Relaxed structures: TaPtGa

A uniaxial stress strained TaPtGa along [110]. Positive strain is tensile. The atoms and the rest of the lattice relaxed, so that the only stress is the imposed one.

TaPtGa (F-43m), -2% uniaxial strain along [110], relaxed in r2SCAN (VASP):
{"group": "Imm2", "cell": {"a": 4.172, "b": 4.262, "c": 6.093}, "sites": [["Ga", "2a", 0, 0, 0.4974], ["Pt", "2b", 0, 0.5, 0.25], ["Ta", "2a", 0, 0, 0.0026]]}

TaPtGa (F-43m), -2% uniaxial strain along [110], relaxed in PBEsol (Quantum ESPRESSO):
{"group": "Imm2", "cell": {"a": 4.151, "b": 4.242, "c": 6.062}, "sites": [["Ga", "2a", 0, 0, 0.4972], ["Pt", "2b", 0, 0.5, 0.2501], ["Ta", "2a", 0, 0, 0.0028]]}

TaPtGa (F-43m), -1% uniaxial strain along [110], relaxed in r2SCAN (VASP):
{"group": "Imm2", "cell": {"a": 4.215, "b": 4.26, "c": 6.056}, "sites": [["Ga", "2a", 0, 0, 0.4987], ["Pt", "2b", 0, 0.5, 0.25], ["Ta", "2a", 0, 0, 0.0013]]}

TaPtGa (F-43m), -1% uniaxial strain along [110], relaxed in PBEsol (Quantum ESPRESSO):
{"group": "Imm2", "cell": {"a": 4.193, "b": 4.238, "c": 6.025}, "sites": [["Ga", "2a", 0, 0, 0.5014], ["Pt", "2b", 0, 0.5, 0.75], ["Ta", "2a", 0, 0, 0.9987]]}

TaPtGa (F-43m), +1% uniaxial strain along [110], relaxed in r2SCAN (VASP):
{"group": "Imm2", "cell": {"a": 4.255, "b": 4.3, "c": 5.987}, "sites": [["Ga", "2a", 0, 0, 0.5012], ["Pt", "2b", 0, 0.5, 0.75], ["Ta", "2a", 0, 0, 0.9988]]}

TaPtGa (F-43m), +1% uniaxial strain along [110], relaxed in PBEsol (Quantum ESPRESSO):
{"group": "Imm2", "cell": {"a": 4.233, "b": 4.278, "c": 5.956}, "sites": [["Ga", "2a", 0, 0, 0.5012], ["Pt", "2b", 0, 0.5, 0.75], ["Ta", "2a", 0, 0, 0.9988]]}

TaPtGa (F-43m), +2% uniaxial strain along [110], relaxed in r2SCAN (VASP):
{"group": "Imm2", "cell": {"a": 4.253, "b": 4.342, "c": 5.955}, "sites": [["Ga", "2a", 0, 0, 0.5022], ["Pt", "2b", 0, 0.5, 0.75], ["Ta", "2a", 0, 0, 0.9978]]}

TaPtGa (F-43m), +2% uniaxial strain along [110], relaxed in PBEsol (Quantum ESPRESSO):
{"group": "Imm2", "cell": {"a": 4.231, "b": 4.32, "c": 5.924}, "sites": [["Ga", "2a", 0, 0, 0.5023], ["Pt", "2b", 0, 0.5, 0.75], ["Ta", "2a", 0, 0, 0.9977]]}

TaPtGa (F-43m), +2% uniaxial strain along [110], other dimensions held, relaxed in r2SCAN (VASP):
{"group": "Imm2", "cell": {"a": 4.257, "b": 4.342, "c": 6.02}, "sites": [["Ga", "2a", 0, 0, 0.5021], ["Pt", "2b", 0, 0.5, 0.75], ["Ta", "2a", 0, 0, 0.9979]]}

TaPtGa (F-43m), +2% uniaxial strain along [110], other dimensions held, relaxed in PBEsol (Quantum ESPRESSO):
{"group": "Imm2", "cell": {"a": 4.235, "b": 4.32, "c": 5.99}, "sites": [["Ga", "2a", 0, 0, 0.5022], ["Pt", "2b", 0, 0.5, 0.75], ["Ta", "2a", 0, 0, 0.9978]]}
